Relaxed structures: SrAuO2

In SrAuO2, one O atom in 12 (4-fold site) was replaced by N, P or S. All runs used one cell of 24 atoms, in which the atoms and the lattice relaxed.

N substituting for O (4-fold site) in SrAuO2 (C2/m), 1 in 12, spin-polarized, relaxed in HSE06:
24
Lattice="3.5414 -4.9439 3.6437 3.5414 4.9439 3.6437 -7.0814 0 3.6366" pbc="T T T"
Au 0.06 0 1.837
N 1.811 0 2.747
O -5.341 0 2.783
Sr 1.762 -2.588 3.661
Sr 1.762 2.588 3.661
O -1.771 0 4.502
Au -3.57 0 5.434
O -3.546 -2.934 5.454
O 3.57 -2.924 5.472
O 0.007 -2.013 5.458
Au 0.005 0 5.458
Au 3.526 0 5.458
O 0.007 2.013 5.458
O -3.546 2.934 5.454
O 3.57 2.924 5.472
O 1.765 0 6.441
Sr -1.77 -2.466 7.278
Sr 1.776 -2.472 7.279
Sr -1.77 2.466 7.278
Sr 1.776 2.472 7.279
O -1.783 0 8.124
O 5.296 0 8.183
Au -0.01 0 9.09
Au 3.513 0 9.116

N substituting for O (4-fold site) in SrAuO2 (C2/m), 1 in 12, spin-polarized, relaxed in PBEsol:
24
Lattice="3.529 -4.8964 3.6052 3.529 4.8964 3.6052 -7.059 0 3.6007" pbc="T T T"
Au 0.074 0 1.836
O -5.309 0 2.777
N 1.82 0 2.761
Sr 1.754 -2.544 3.612
Sr 1.754 2.544 3.612
O -1.789 0 4.445
O -3.534 -2.874 5.393
O 3.552 -2.864 5.413
O 0.002 -2.025 5.4
Au -3.567 0 5.397
Au 0 0 5.401
Au 3.513 0 5.397
O 0.002 2.025 5.4
O -3.534 2.874 5.393
O 3.552 2.864 5.413
O 1.768 0 6.396
Sr -1.767 -2.446 7.2
Sr 1.767 -2.446 7.198
Sr -1.767 2.446 7.2
Sr 1.767 2.446 7.198
O -1.791 0 8.008
O 5.282 0 8.085
Au -0.011 0 8.991
Au 3.507 0 9.018

N substituting for O (4-fold site) in SrAuO2 (C2/m), 1 in 12, spin-polarized, relaxed in r2SCAN:
24
Lattice="3.5505 -4.9365 3.6323 3.5505 4.9365 3.6323 -7.0999 0 3.6256" pbc="T T T"
Au 0.069 0 1.84
O -5.349 0 2.796
N 1.826 0 2.766
Sr 1.766 -2.578 3.642
Sr 1.766 2.578 3.642
O -1.788 0 4.476
O -3.554 -2.908 5.433
O 0.006 -2.031 5.439
Au -3.584 0 5.426
Au 0.003 0 5.442
Au 3.535 0 5.443
O 0.006 2.031 5.439
O -3.554 2.908 5.433
O 3.578 -2.898 5.454
O 3.578 2.898 5.454
O 1.776 0 6.442
Sr -1.775 -2.462 7.25
Sr 1.78 -2.47 7.252
Sr -1.775 2.462 7.25
Sr 1.78 2.47 7.252
O -1.796 0 8.077
O 5.309 0 8.15
Au -0.01 0 9.06
Au 3.524 0 9.09

N substituting for O (4-fold site) in SrAuO2 (C2/m), 1 in 12, spin-polarized, relaxed in r2SCAN+D3(BJ)-ATM:
24
Lattice="3.5421 -4.9208 3.6151 3.5421 4.9208 3.6151 -7.0839 0 3.6092" pbc="T T T"
Au -3.569 0 1.818
Au 0.069 0 1.833
O -5.337 0 2.79
N 1.822 0 2.763
Sr 1.762 -2.568 3.624
Sr 1.762 2.568 3.624
O -1.785 0 4.449
O -3.546 -2.895 5.407
O 3.569 -2.885 5.428
O 0.005 -2.028 5.413
Au -3.576 0 5.404
Au 0.003 0 5.417
Au 3.526 0 5.417
O 0.005 2.028 5.413
O -3.546 2.895 5.407
O 3.569 2.885 5.428
O 1.771 0 6.419
Sr -1.772 -2.454 7.216
Sr 1.776 -2.462 7.217
Sr -1.772 2.454 7.216
Sr 1.776 2.462 7.217
O -1.793 0 8.032
O 5.297 0 8.105
Au -0.011 0 9.017

P substituting for O (4-fold site) in SrAuO2 (C2/m), 1 in 12, spin-polarized, relaxed in HSE06:
24
Lattice="3.5518 -5.0339 3.6269 3.5518 5.0339 3.6269 -7.2041 0 3.7195" pbc="T T T"
O -1.989 0 1.074
Au 0.006 0 1.882
Au -3.769 0 1.996
P 2.076 0 2.845
O -5.551 0 2.91
Sr 1.669 -2.888 3.675
Sr 1.669 2.888 3.675
O -1.573 0 4.278
Au -3.357 0 5.237
Au 0.048 0 5.441
Au 3.485 0 5.446
O -3.692 -3.021 5.512
O 3.54 -2.995 5.465
O -0.011 -2.028 5.474
O -0.011 2.028 5.474
O -3.692 3.021 5.512
O 3.54 2.995 5.465
O 1.757 0 6.526
Sr -1.909 -2.51 7.343
Sr 1.732 -2.479 7.276
Sr -1.909 2.51 7.343
Sr 1.732 2.479 7.276
O -1.942 0 8.172
Au -0.158 0 9.131

P substituting for O (4-fold site) in SrAuO2 (C2/m), 1 in 12, spin-polarized, relaxed in PBEsol:
24
Lattice="3.5281 -4.9923 3.5718 3.5281 4.9923 3.5718 -7.1754 0 3.6821" pbc="T T T"
O -1.986 0 1.088
Au 0.036 0 1.9
Au -3.755 0 2.012
O -5.535 0 2.922
P 2.112 0 2.886
Sr 1.65 -2.871 3.604
Sr 1.65 2.871 3.604
O -1.581 0 4.18
Au -3.345 0 5.181
Au 3.441 0 5.316
O -3.686 -2.968 5.433
O 3.516 -2.939 5.392
O -0.028 -2.04 5.395
Au 0.036 0 5.363
O -0.028 2.04 5.395
O 3.516 2.939 5.392
O -3.686 2.968 5.433
O 1.753 0 6.457
Sr -1.918 -2.494 7.238
Sr 1.705 -2.462 7.171
Sr -1.918 2.494 7.238
Sr 1.705 2.462 7.171
O -1.96 0 7.999
Au -0.181 0 8.995

P substituting for O (4-fold site) in SrAuO2 (C2/m), 1 in 12, spin-polarized, relaxed in r2SCAN:
24
Lattice="3.5588 -5.0296 3.6113 3.5588 5.0296 3.6113 -7.216 0 3.7011" pbc="T T T"
O -1.989 0 1.09
Au 0.031 0 1.892
Au -3.776 0 2.007
O -5.564 0 2.922
P 2.108 0 2.861
Sr 1.67 -2.893 3.643
Sr 1.67 2.893 3.643
O -1.575 0 4.23
Au -3.357 0 5.213
O 3.548 -2.971 5.439
O -0.016 -2.046 5.447
Au 0.045 0 5.421
Au 3.483 0 5.421
O -0.016 2.046 5.447
O 3.548 2.971 5.439
O -3.697 -2.999 5.478
O -3.697 2.999 5.478
O 1.762 0 6.526
Sr 1.734 -2.483 7.239
Sr 1.734 2.483 7.239
Sr -1.913 -2.506 7.298
Sr -1.913 2.506 7.298
O -1.957 0 8.107
Au -0.16 0 9.084

P substituting for O (4-fold site) in SrAuO2 (C2/m), 1 in 12, spin-polarized, relaxed in r2SCAN+D3(BJ)-ATM:
24
Lattice="3.5503 -5.0136 3.5944 3.5503 5.0136 3.5944 -7.1977 0 3.6829" pbc="T T T"
O -1.981 0 1.083
Au 0.035 0 1.885
Au -3.766 0 2
O -5.552 0 2.914
P 2.107 0 2.861
Sr 1.665 -2.883 3.622
Sr 1.665 2.883 3.622
O -1.57 0 4.201
Au -3.346 0 5.19
O -3.687 -2.985 5.449
O 3.54 -2.956 5.412
O -0.018 -2.044 5.421
Au 0.043 0 5.397
Au 3.471 0 5.395
O -0.018 2.044 5.421
O -3.687 2.985 5.449
O 3.54 2.956 5.412
O 1.755 0 6.507
Sr 1.73 -2.475 7.205
Sr 1.73 2.475 7.205
Sr -1.907 -2.497 7.26
Sr -1.907 2.497 7.26
O -1.953 0 8.061
Au -0.16 0 9.039

S substituting for O (4-fold site) in SrAuO2 (C2/m), 1 in 12, relaxed in HSE06:
24
Lattice="3.5557 -5.0285 3.6357 3.5557 5.0285 3.6357 -7.1708 0 3.6883" pbc="T T T"
O -1.93 0 1.009
Au -0.044 0 1.84
Au -3.7 0 1.966
O -5.483 0 2.88
S 2.018 0 2.861
Sr 1.689 -2.808 3.645
Sr 1.689 2.808 3.645
O -1.562 0 4.277
Au -3.324 0 5.25
O 3.503 -3.001 5.443
Au 0.058 0 5.449
O 3.503 3.001 5.443
O -3.641 -3.018 5.491
O -0.001 -2.025 5.476
Au 3.518 0 5.519
O -0.001 2.025 5.476
O -3.641 3.018 5.491
O 1.764 0 6.539
Sr -1.871 -2.507 7.329
Sr 1.747 -2.482 7.28
Sr -1.871 2.507 7.329
Sr 1.747 2.482 7.28
O -1.892 0 8.196
Au -0.098 0 9.131

S substituting for O (4-fold site) in SrAuO2 (C2/m), 1 in 12, relaxed in PBEsol:
24
Lattice="3.5363 -4.9898 3.5911 3.5363 4.9898 3.5911 -7.1377 0 3.649" pbc="T T T"
O -1.94 0 1.013
Au -0.028 0 1.836
Au -3.691 0 1.987
O -5.471 0 2.896
S 2.042 0 2.859
Sr 1.675 -2.797 3.595
Sr 1.675 2.797 3.595
O -1.551 0 4.179
Au -3.307 0 5.167
O -3.633 -2.968 5.423
O 3.494 -2.948 5.386
O -0.005 -2.036 5.408
Au 0.059 0 5.382
Au 3.494 0 5.435
O -0.005 2.036 5.408
O 3.494 2.948 5.386
O -3.633 2.968 5.423
O 1.769 0 6.492
Sr -1.87 -2.485 7.237
Sr 1.733 -2.465 7.193
Sr -1.87 2.485 7.237
Sr 1.733 2.465 7.193
O -1.905 0 8.046
Au -0.113 0 9.017

S substituting for O (4-fold site) in SrAuO2 (C2/m), 1 in 12, relaxed in r2SCAN:
24
Lattice="3.5625 -5.026 3.6236 3.5625 5.026 3.6236 -7.1823 0 3.6737" pbc="T T T"
O -1.94 0 1.017
Au -0.029 0 1.84
Au -3.71 0 1.984
O -5.499 0 2.899
S 2.049 0 2.86
Sr 1.687 -2.816 3.624
Sr 1.687 2.816 3.624
O -1.555 0 4.225
Au -3.319 0 5.214
O 3.516 -2.978 5.427
Au 0.06 0 5.431
O 3.516 2.978 5.427
O -3.649 -2.998 5.466
O -0.002 -2.043 5.454
Au 3.52 0 5.508
O -0.002 2.043 5.454
O -3.649 2.998 5.466
O 1.771 0 6.549
Sr -1.876 -2.501 7.295
Sr 1.75 -2.485 7.254
Sr -1.876 2.501 7.295
Sr 1.75 2.485 7.254
O -1.91 0 8.142
Au -0.102 0 9.096

S substituting for O (4-fold site) in SrAuO2 (C2/m), 1 in 12, relaxed in r2SCAN+D3(BJ)-ATM:
24
Lattice="3.5534 -5.0099 3.6064 3.5534 5.0099 3.6064 -7.1634 0 3.6559" pbc="T T T"
O -1.934 0 1.012
Au -0.026 0 1.832
Au -3.701 0 1.979
O -5.488 0 2.893
S 2.047 0 2.857
Sr 1.682 -2.807 3.603
Sr 1.682 2.807 3.603
O -1.549 0 4.197
Au -3.309 0 5.188
O -3.64 -2.984 5.438
O 3.509 -2.963 5.4
O -0.002 -2.04 5.428
Au 0.059 0 5.407
O -0.002 2.04 5.428
O -3.64 2.984 5.438
O 3.509 2.963 5.4
Au 3.509 0 5.483
O 1.765 0 6.529
Sr 1.746 -2.478 7.219
Sr 1.746 2.478 7.219
Sr -1.871 -2.492 7.258
Sr -1.871 2.492 7.258
O -1.907 0 8.094
Au -0.103 0 9.051
